Relaxed structures: TiNbCN

In TiNbCN, every Nb atom was replaced by V or Ta. Each began in the structure of TiNbCN, and the atoms and the lattice relaxed within its symmetry.

TiNbCN (P4/mmm), relaxed in LAK (VASP):
{"group": "P4/mmm", "cell": {"a": 3.129, "c": 4.424}, "sites": [["C", "1d", 0.5, 0.5, 0.5], ["N", "1a", 0, 0, 0], ["Nb", "1b", 0, 0, 0.5], ["Ti", "1c", 0.5, 0.5, 0]]}

TiNbCN (P4/mmm), relaxed in WC (SIESTA):
{"group": "P4/mmm", "cell": {"a": 3.087, "c": 4.347}, "sites": [["C", "1d", 0.5, 0.5, 0.5], ["N", "1a", 0, 0, 0], ["Nb", "1b", 0, 0, 0.5], ["Ti", "1c", 0.5, 0.5, 0]]}

TiVCN (P4/mmm), relaxed in r2SCAN (VASP):
{"group": "P4/mmm", "cell": {"a": 2.955, "c": 4.245}, "sites": [["C", "1d", 0.5, 0.5, 0.5], ["N", "1a", 0, 0, 0], ["Ti", "1c", 0.5, 0.5, 0], ["V", "1b", 0, 0, 0.5]]}

TiVCN (P4/mmm), relaxed in PBEsol (VASP):
{"group": "P4/mmm", "cell": {"a": 2.934, "c": 4.205}, "sites": [["C", "1d", 0.5, 0.5, 0.5], ["N", "1a", 0, 0, 0], ["Ti", "1c", 0.5, 0.5, 0], ["V", "1b", 0, 0, 0.5]]}

TiVCN (P4/mmm), relaxed in LAK (VASP):
{"group": "P4/mmm", "cell": {"a": 2.98, "c": 4.287}, "sites": [["C", "1d", 0.5, 0.5, 0.5], ["N", "1a", 0, 0, 0], ["Ti", "1c", 0.5, 0.5, 0], ["V", "1b", 0, 0, 0.5]]}

TiVCN (P4/mmm), relaxed in WC (SIESTA):
{"group": "P4/mmm", "cell": {"a": 2.947, "c": 4.22}, "sites": [["C", "1d", 0.5, 0.5, 0.5], ["N", "1a", 0, 0, 0], ["Ti", "1c", 0.5, 0.5, 0], ["V", "1b", 0, 0, 0.5]]}

TiTaCN (P4/mmm), relaxed in r2SCAN (VASP):
{"group": "P4/mmm", "cell": {"a": 3.095, "c": 4.351}, "sites": [["C", "1d", 0.5, 0.5, 0.5], ["N", "1a", 0, 0, 0], ["Ta", "1b", 0, 0, 0.5], ["Ti", "1c", 0.5, 0.5, 0]]}

TiTaCN (P4/mmm), relaxed in LAK (VASP):
{"group": "P4/mmm", "cell": {"a": 3.114, "c": 4.383}, "sites": [["C", "1d", 0.5, 0.5, 0.5], ["N", "1a", 0, 0, 0], ["Ta", "1b", 0, 0, 0.5], ["Ti", "1c", 0.5, 0.5, 0]]}

TiTaCN (P4/mmm), relaxed in WC (SIESTA):
{"group": "P4/mmm", "cell": {"a": 3.084, "c": 4.333}, "sites": [["C", "1d", 0.5, 0.5, 0.5], ["N", "1a", 0, 0, 0], ["Ta", "1b", 0, 0, 0.5], ["Ti", "1c", 0.5, 0.5, 0]]}

TiVCN (P4/mmm), held on the lattice of TiNbCN, relaxed in r2SCAN (VASP):
{"group": "P4/mmm", "cell": {"a": 3.098, "c": 4.361}, "sites": [["C", "1d", 0.5, 0.5, 0.5], ["N", "1a", 0, 0, 0], ["Ti", "1c", 0.5, 0.5, 0], ["V", "1b", 0, 0, 0.5]]}

TiVCN (P4/mmm), held on the lattice of TiNbCN, relaxed in PBEsol (VASP):
{"group": "P4/mmm", "cell": {"a": 3.075, "c": 4.327}, "sites": [["C", "1d", 0.5, 0.5, 0.5], ["N", "1a", 0, 0, 0], ["Ti", "1c", 0.5, 0.5, 0], ["V", "1b", 0, 0, 0.5]]}

TiVCN (P4/mmm), held on the lattice of TiNbCN, relaxed in LAK (VASP):
{"group": "P4/mmm", "cell": {"a": 3.129, "c": 4.424}, "sites": [["C", "1d", 0.5, 0.5, 0.5], ["N", "1a", 0, 0, 0], ["Ti", "1c", 0.5, 0.5, 0], ["V", "1b", 0, 0, 0.5]]}

TiVCN (P4/mmm), held on the lattice of TiNbCN, relaxed in WC (SIESTA):
{"group": "P4/mmm", "cell": {"a": 3.087, "c": 4.346}, "sites": [["C", "1d", 0.5, 0.5, 0.5], ["N", "1a", 0, 0, 0], ["Ti", "1c", 0.5, 0.5, 0], ["V", "1b", 0, 0, 0.5]]}
